Relaxed structures: In2AlAs3

Films of In2AlAs3 with (100) faces were cut to different thicknesses. Each has the bulk's composition, and bare surfaces. Indices refer to the conventional cell of the ordered crystal (I-4m2). On the cubic axes of the simpler crystal in which Al and In aren't told apart, (100) is of the type {110}. The in-plane lattice was held at the bulk's, and all atoms relaxed.

The (100) surface of In2AlAs3 (I-4m2), 6.3 Å film, relaxed in r2SCAN (VASP):
18
Lattice="4.2127 0 0 0 17.8893 0 0 0 17.2096" pbc="T T F"
As 2.106 3.17 6.246
As 2.106 8.882 6.195
As 2.106 14.703 6.343
In 0 10.263 6.835
Al 0 4.284 6.906
In 0 16.116 6.886
As 0 0.241 8.605
In 2.106 1.864 8.605
As 0 6.044 8.605
In 2.106 7.678 8.605
As 0 12.237 8.605
Al 2.106 13.63 8.605
Al 0 4.284 10.304
In 0 16.116 10.324
In 0 10.263 10.374
As 2.106 14.703 10.866
As 2.106 3.17 10.964
As 2.106 8.882 11.015

The (100) surface of In2AlAs3 (I-4m2), 8.4 Å film, relaxed in r2SCAN (VASP):
24
Lattice="4.2127 0 0 0 17.8893 0 0 0 19.3145" pbc="T T F"
As 2.106 3.256 6.23
As 2.106 8.847 6.2
As 2.106 14.675 6.284
Al 0 4.278 7.036
In 0 10.171 6.973
In 0 16.018 6.98
In 2.106 1.749 8.417
In 2.106 7.557 8.513
Al 2.106 13.524 8.454
As 0 0.17 8.595
As 0 12.177 8.64
As 0 5.97 8.777
As 2.106 14.914 10.538
As 2.106 3.232 10.675
As 2.106 9.114 10.72
In 0 16.502 10.802
Al 0 4.579 10.86
In 0 10.694 10.898
In 2.106 1.226 12.341
In 2.106 7.073 12.334
Al 2.106 13.223 12.278
As 0 5.73 13.031
As 0 12.201 13.084
As 0 17.792 13.114

The (100) surface of In2AlAs3 (I-4m2), 10.5 Å film, relaxed in r2SCAN (VASP):
30
Lattice="4.2127 0 0 0 17.8893 0 0 0 21.4193" pbc="T T F"
As 2.106 3.136 6.227
As 2.106 8.851 6.182
As 2.106 14.642 6.373
In 0 10.179 6.926
Al 0 4.19 6.975
In 0 16.006 6.983
In 2.106 1.743 8.499
In 2.106 7.528 8.49
As 0 0.165 8.578
As 0 5.945 8.649
As 0 12.185 8.602
Al 2.106 13.531 8.576
As 2.106 3.236 10.71
Al 0 4.591 10.71
As 2.106 8.998 10.71
In 0 10.582 10.71
As 2.106 14.844 10.71
In 0 16.47 10.71
As 0 0.165 12.841
As 0 5.945 12.77
As 0 12.185 12.818
Al 2.106 13.531 12.844
In 2.106 1.743 12.92
In 2.106 7.528 12.93
Al 0 4.19 14.444
In 0 16.006 14.436
In 0 10.179 14.493
As 2.106 14.642 15.046
As 2.106 3.136 15.192
As 2.106 8.851 15.237

The (100) surface of In2AlAs3 (I-4m2), 10.5 Å film, relaxed in PBEsol (GPAW):
30
Lattice="4.2047 0 0 0 17.7912 0 0 0 21.4193" pbc="T T F"
As 2.102 3.081 6.219
As 2.102 8.801 6.187
As 2.102 14.562 6.361
Al 0 4.142 6.997
In 0 10.112 6.958
In 0 15.909 7.015
In 2.102 1.738 8.506
In 2.102 7.501 8.493
As 0 0.171 8.587
As 0 5.931 8.647
As 0 12.122 8.61
Al 2.102 13.471 8.577
As 2.102 3.216 10.71
Al 0 4.576 10.71
As 2.102 8.952 10.71
In 0 10.526 10.71
As 2.102 14.78 10.71
In 0 16.389 10.71
As 0 0.171 12.832
As 0 5.931 12.772
As 0 12.122 12.809
Al 2.102 13.471 12.842
In 2.102 1.738 12.913
In 2.102 7.501 12.926
Al 0 4.142 14.422
In 0 15.909 14.404
In 0 10.112 14.462
As 2.102 14.562 15.058
As 2.102 3.081 15.201
As 2.102 8.801 15.233
